Relaxed structures: In3GaP3Sb

In In3GaP3Sb, every P atom was replaced by N or As. Each began in the structure of In3GaP3Sb, and the atoms and the lattice relaxed within its symmetry.

In3GaP3Sb (Pm), relaxed in r2SCAN (our DFT code):
{"group": "Pm", "cell": {"a": 7.303, "b": 4.198, "c": 7.34, "beta": 109.46}, "sites": [["Ga", "1b", 0.0087, 0.5, 0.5183], ["In", "1a", 0.012, 0, 0.9826], ["In", "1a", 0.4981, 0, 0.5013], ["In", "1b", 0.4812, 0.5, 0.9928], ["P", "1a", 0.3767, 0, 0.1279], ["P", "1a", 0.8846, 0, 0.6144], ["P", "1b", 0.3593, 0.5, 0.622], ["Sb", "1b", 0.8794, 0.5, 0.1407]]}

In3GaP3Sb (Pm), relaxed in AM05 (VASP):
{"group": "Pm", "cell": {"a": 7.281, "b": 4.186, "c": 7.318, "beta": 109.44}, "sites": [["Ga", "1b", 0.0088, 0.5, 0.5191], ["In", "1a", 0.0121, 0, 0.9823], ["In", "1a", 0.498, 0, 0.5012], ["In", "1b", 0.4811, 0.5, 0.9925], ["P", "1a", 0.3767, 0, 0.1277], ["P", "1a", 0.8842, 0, 0.6143], ["P", "1b", 0.3597, 0.5, 0.622], ["Sb", "1b", 0.8794, 0.5, 0.1408]]}

In3GaP3Sb (Pm), relaxed in BEEF-vdW (VASP):
{"group": "Pm", "cell": {"a": 7.417, "b": 4.259, "c": 7.449, "beta": 109.51}, "sites": [["Ga", "1b", 0.0089, 0.5, 0.519], ["In", "1a", 0.0125, 0, 0.9823], ["In", "1a", 0.4976, 0, 0.5011], ["In", "1b", 0.4812, 0.5, 0.9928], ["P", "1a", 0.3764, 0, 0.1274], ["P", "1a", 0.8844, 0, 0.6147], ["P", "1b", 0.3594, 0.5, 0.6222], ["Sb", "1b", 0.8795, 0.5, 0.1405]]}

In3GaP3Sb (Pm), relaxed in r2SCAN+SOC (our DFT code):
{"group": "Pm", "cell": {"a": 7.3, "b": 4.197, "c": 7.338, "beta": 109.45}, "sites": [["Ga", "1b", 0.0088, 0.5, 0.5184], ["In", "1a", 0.0119, 0, 0.9826], ["In", "1a", 0.4982, 0, 0.5013], ["In", "1b", 0.4811, 0.5, 0.9927], ["P", "1a", 0.3766, 0, 0.1279], ["P", "1a", 0.8846, 0, 0.6145], ["P", "1b", 0.3595, 0.5, 0.622], ["Sb", "1b", 0.8793, 0.5, 0.1407]]}

In3GaP3Sb (Pm), relaxed in HSE06 (our DFT code):
{"group": "Pm", "cell": {"a": 7.296, "b": 4.198, "c": 7.333, "beta": 109.44}, "sites": [["Ga", "1b", 0.0086, 0.5, 0.5184], ["In", "1a", 0.0119, 0, 0.9829], ["In", "1a", 0.4979, 0, 0.5011], ["In", "1b", 0.4813, 0.5, 0.9929], ["P", "1a", 0.3767, 0, 0.1277], ["P", "1a", 0.884, 0, 0.6147], ["P", "1b", 0.3603, 0.5, 0.6222], ["Sb", "1b", 0.8793, 0.5, 0.1402]]}

In3GaP3Sb (Pm), relaxed in CAM-B3LYP+SOC (our DFT code):
{"group": "Pm", "cell": {"a": 7.288, "b": 4.198, "c": 7.323, "beta": 109.47}, "sites": [["Ga", "1b", 0.0082, 0.5, 0.517], ["In", "1a", 0.0112, 0, 0.9846], ["In", "1a", 0.4978, 0, 0.5004], ["In", "1b", 0.4822, 0.5, 0.9936], ["P", "1a", 0.3761, 0, 0.1268], ["P", "1a", 0.8843, 0, 0.616], ["P", "1b", 0.3608, 0.5, 0.6223], ["Sb", "1b", 0.8794, 0.5, 0.1393]]}

In3GaN3Sb (Pm), relaxed in r2SCAN (our DFT code):
{"group": "Pm", "cell": {"a": 6.325, "b": 3.44, "c": 7.084, "beta": 95.72}, "sites": [["Ga", "1b", 0.5849, 0.5, 0.0814], ["In", "1a", 0.0075, 0, 0.0305], ["In", "1a", 0.4121, 0, 0.4524], ["In", "1b", 0.925, 0.5, 0.4499], ["N", "1a", 0.0809, 0, 0.3333], ["N", "1a", 0.6734, 0, 0.0034], ["N", "1b", 0.5819, 0.5, 0.3614], ["Sb", "1b", 0.2343, 0.5, 0.7877]]}

In3GaN3Sb (Pm), relaxed in PBEsol (our DFT code):
{"group": "Pm", "cell": {"a": 6.301, "b": 3.421, "c": 7.056, "beta": 95.86}, "sites": [["Ga", "1b", 0.5848, 0.5, 0.0831], ["In", "1a", 0.0072, 0, 0.0294], ["In", "1a", 0.4119, 0, 0.4552], ["In", "1b", 0.9253, 0.5, 0.4508], ["N", "1a", 0.0807, 0, 0.3332], ["N", "1a", 0.671, 0, 0.9991], ["N", "1b", 0.5821, 0.5, 0.3632], ["Sb", "1b", 0.2371, 0.5, 0.7862]]}

In3GaN3Sb (Pm), relaxed in BEEF-vdW (VASP):
{"group": "Pm", "cell": {"a": 6.436, "b": 3.483, "c": 7.275, "beta": 96.16}, "sites": [["Ga", "1b", 0.5865, 0.5, 0.085], ["In", "1a", 0.0056, 0, 0.0319], ["In", "1a", 0.4131, 0, 0.4504], ["In", "1b", 0.9277, 0.5, 0.4508], ["N", "1a", 0.0815, 0, 0.3327], ["N", "1a", 0.67, 0, 0.0016], ["N", "1b", 0.5835, 0.5, 0.3607], ["Sb", "1b", 0.232, 0.5, 0.7869]]}

In3GaN3Sb (Pm), relaxed in r2SCAN+SOC (our DFT code):
{"group": "Pm", "cell": {"a": 6.326, "b": 3.441, "c": 7.077, "beta": 95.7}, "sites": [["Ga", "1b", 0.5851, 0.5, 0.0809], ["In", "1a", 0.0077, 0, 0.0306], ["In", "1a", 0.4119, 0, 0.4519], ["In", "1b", 0.9246, 0.5, 0.4502], ["N", "1a", 0.0806, 0, 0.3338], ["N", "1a", 0.674, 0, 0.0033], ["N", "1b", 0.5816, 0.5, 0.3612], ["Sb", "1b", 0.2344, 0.5, 0.7881]]}

In3GaN3Sb (Pm), relaxed in HSE06 (our DFT code):
{"group": "Pm", "cell": {"a": 6.302, "b": 3.433, "c": 7.119, "beta": 95.83}, "sites": [["Ga", "1b", 0.585, 0.5, 0.0852], ["In", "1a", 0.0057, 0, 0.0294], ["In", "1a", 0.4126, 0, 0.4505], ["In", "1b", 0.928, 0.5, 0.4476], ["N", "1a", 0.0818, 0, 0.331], ["N", "1a", 0.6714, 0, 0.007], ["N", "1b", 0.5835, 0.5, 0.3641], ["Sb", "1b", 0.2319, 0.5, 0.7853]]}

In3GaAs3Sb (Pm), relaxed in AM05 (VASP):
{"group": "Pm", "cell": {"a": 7.485, "b": 4.314, "c": 7.504, "beta": 109.41}, "sites": [["As", "1a", 0.376, 0, 0.1269], ["As", "1a", 0.8837, 0, 0.6152], ["As", "1b", 0.3606, 0.5, 0.6213], ["Ga", "1b", 0.006, 0.5, 0.5127], ["In", "1a", 0.0078, 0, 0.9881], ["In", "1a", 0.4993, 0, 0.5015], ["In", "1b", 0.4873, 0.5, 0.9945], ["Sb", "1b", 0.8792, 0.5, 0.1397]]}

In3GaAs3Sb (Pm), relaxed in BEEF-vdW (VASP):
{"group": "Pm", "cell": {"a": 7.647, "b": 4.407, "c": 7.661, "beta": 109.43}, "sites": [["As", "1a", 0.3755, 0, 0.1265], ["As", "1a", 0.884, 0, 0.6155], ["As", "1b", 0.3608, 0.5, 0.6215], ["Ga", "1b", 0.0064, 0.5, 0.5125], ["In", "1a", 0.0076, 0, 0.9884], ["In", "1a", 0.4991, 0, 0.5012], ["In", "1b", 0.4874, 0.5, 0.995], ["Sb", "1b", 0.8792, 0.5, 0.1395]]}

In3GaAs3Sb (Pm), relaxed in r2SCAN+SOC (our DFT code):
{"group": "Pm", "cell": {"a": 7.491, "b": 4.317, "c": 7.512, "beta": 109.43}, "sites": [["As", "1a", 0.3762, 0, 0.1272], ["As", "1a", 0.884, 0, 0.6151], ["As", "1b", 0.3602, 0.5, 0.6213], ["Ga", "1b", 0.0059, 0.5, 0.5125], ["In", "1a", 0.008, 0, 0.988], ["In", "1a", 0.4993, 0, 0.5017], ["In", "1b", 0.487, 0.5, 0.9946], ["Sb", "1b", 0.8793, 0.5, 0.1397]]}

In3GaAs3Sb (Pm), relaxed in CAM-B3LYP+SOC (our DFT code):
{"group": "Pm", "cell": {"a": 7.464, "b": 4.309, "c": 7.481, "beta": 109.57}, "sites": [["As", "1a", 0.3758, 0, 0.1262], ["As", "1a", 0.8839, 0, 0.6163], ["As", "1b", 0.3618, 0.5, 0.6222], ["Ga", "1b", 0.0053, 0.5, 0.5099], ["In", "1a", 0.0071, 0, 0.9906], ["In", "1a", 0.4984, 0, 0.5004], ["In", "1b", 0.4882, 0.5, 0.9969], ["Sb", "1b", 0.8795, 0.5, 0.1375]]}

In3GaAs3Sb (Pm), held on the lattice of In3GaP3Sb, relaxed in r2SCAN (our DFT code):
{"group": "Pm", "cell": {"a": 7.304, "b": 4.198, "c": 7.34, "beta": 109.43}, "sites": [["As", "1a", 0.377, 0, 0.1291], ["As", "1a", 0.8835, 0, 0.6132], ["As", "1b", 0.3594, 0.5, 0.6211], ["Ga", "1b", 0.0053, 0.5, 0.5128], ["In", "1a", 0.0077, 0, 0.986], ["In", "1a", 0.5001, 0, 0.5028], ["In", "1b", 0.4871, 0.5, 0.9941], ["Sb", "1b", 0.8798, 0.5, 0.1409]]}

In3GaAs3Sb (Pm), held on the lattice of In3GaP3Sb, relaxed in BEEF-vdW (VASP):
{"group": "Pm", "cell": {"a": 7.417, "b": 4.259, "c": 7.449, "beta": 109.47}, "sites": [["As", "1a", 0.3766, 0, 0.1281], ["As", "1a", 0.8829, 0, 0.6135], ["As", "1b", 0.3598, 0.5, 0.621], ["Ga", "1b", 0.0055, 0.5, 0.5137], ["In", "1a", 0.0072, 0, 0.9863], ["In", "1a", 0.4996, 0, 0.502], ["In", "1b", 0.4881, 0.5, 0.9941], ["Sb", "1b", 0.8802, 0.5, 0.1414]]}

In3GaAs3Sb (Pm), held on the lattice of In3GaP3Sb, relaxed in r2SCAN+SOC (our DFT code):
{"group": "Pm", "cell": {"a": 7.302, "b": 4.197, "c": 7.338, "beta": 109.43}, "sites": [["As", "1a", 0.3772, 0, 0.1293], ["As", "1a", 0.8836, 0, 0.6134], ["As", "1b", 0.3593, 0.5, 0.621], ["Ga", "1b", 0.0051, 0.5, 0.5127], ["In", "1a", 0.0078, 0, 0.9861], ["In", "1a", 0.5003, 0, 0.5031], ["In", "1b", 0.4869, 0.5, 0.9939], ["Sb", "1b", 0.8797, 0.5, 0.1407]]}

In3GaAs3Sb (Pm), held on the lattice of In3GaP3Sb, relaxed in HSE06 (our DFT code):
{"group": "Pm", "cell": {"a": 7.294, "b": 4.199, "c": 7.33, "beta": 109.4}, "sites": [["As", "1a", 0.3772, 0, 0.1289], ["As", "1a", 0.8832, 0, 0.6137], ["As", "1b", 0.3601, 0.5, 0.6211], ["Ga", "1b", 0.0051, 0.5, 0.5127], ["In", "1a", 0.0076, 0, 0.9865], ["In", "1a", 0.5001, 0, 0.5028], ["In", "1b", 0.4871, 0.5, 0.9941], ["Sb", "1b", 0.8796, 0.5, 0.1403]]}
